Relaxed structures: Mn2SeTe

Shear strain was applied to Mn2SeTe between [11-20] and [1-100]. The strain is the decrease of the right angle between them, in hundredths of a radian. Indices refer to the conventional cell of the ordered crystal (R-3m). On the cubic axes of the simpler crystal in which Se and Te aren't told apart, [11-20] is of the type <110> and [1-100] is of the type <211>. Only the atoms relaxed in the strained cells.

Mn2SeTe (R-3m), +1.2% shear strain between [11-20] and [1-100], spin-polarized, relaxed in PBEsol (VASP):
{"group": "P-1", "cell": {"a": 3.84, "b": 3.86, "c": 6.696, "alpha": 73.37, "beta": 73.4, "gamma": 60.52}, "sites": [["Mn", "2i", 0.2406, 0.2403, 0.2782], ["Se", "1h", 0.5, 0.5, 0.5], ["Te", "1a", 0, 0, 0]]}

Mn2SeTe (R-3m), +2.4% shear strain between [11-20] and [1-100], spin-polarized, relaxed in PBEsol (VASP):
{"group": "P-1", "cell": {"a": 3.82, "b": 3.86, "c": 6.693, "alpha": 73.48, "beta": 73.54, "gamma": 61.03}, "sites": [["Mn", "2i", 0.2406, 0.24, 0.2783], ["Se", "1h", 0.5, 0.5, 0.5], ["Te", "1a", 0, 0, 0]]}

Mn2SeTe (R-3m), +3.6% shear strain between [11-20] and [1-100], spin-polarized, relaxed in PBEsol (VASP):
{"group": "P-1", "cell": {"a": 3.8, "b": 3.86, "c": 6.689, "alpha": 73.59, "beta": 73.68, "gamma": 61.56}, "sites": [["Mn", "2i", 0.2405, 0.2391, 0.2784], ["Se", "1h", 0.5, 0.5, 0.5], ["Te", "1a", 0, 0, 0]]}
